Relaxed structures: In

In pure In, a fraction x of the In atoms was replaced by Sn. Every composition used one cell of 4 atoms, and the atoms and the lattice relaxed.

In3Sn (I4/mmm), relaxed in PBE+D3(BJ) (CP2K):
{"group": "I4/mmm", "cell": {"a": 4.688, "c": 9.724}, "sites": [["In", "2b", 0, 0, 0.5], ["In", "4d", 0, 0.5, 0.25], ["Sn", "2a", 0, 0, 0]]}

InSn (P4/mmm), relaxed in r2SCAN (VASP):
{"group": "P4/mmm", "cell": {"a": 3.252, "c": 5.092}, "sites": [["In", "1d", 0.5, 0.5, 0.5], ["Sn", "1a", 0, 0, 0]]}

InSn (P4/mmm), relaxed in PBEsol (VASP):
{"group": "P4/mmm", "cell": {"a": 3.246, "c": 4.955}, "sites": [["In", "1d", 0.5, 0.5, 0.5], ["Sn", "1a", 0, 0, 0]]}

InSn (P4/mmm), relaxed in PBE+D3(BJ) (CP2K):
{"group": "P4/mmm", "cell": {"a": 3.285, "c": 5.009}, "sites": [["In", "1d", 0.5, 0.5, 0.5], ["Sn", "1a", 0, 0, 0]]}

InSn3 (I4/mmm), relaxed in PBE+D3(BJ) (CP2K):
{"group": "I4/mmm", "cell": {"a": 4.965, "c": 8.851}, "sites": [["In", "2b", 0, 0, 0.5], ["Sn", "2a", 0, 0, 0], ["Sn", "4d", 0, 0.5, 0.25]]}

Sn (I4/mmm), relaxed in PBE+D3(BJ) (CP2K):
{"group": "I4/mmm", "cell": {"a": 3.54, "c": 4.359}, "sites": [["Sn", "2a", 0, 0, 0]]}
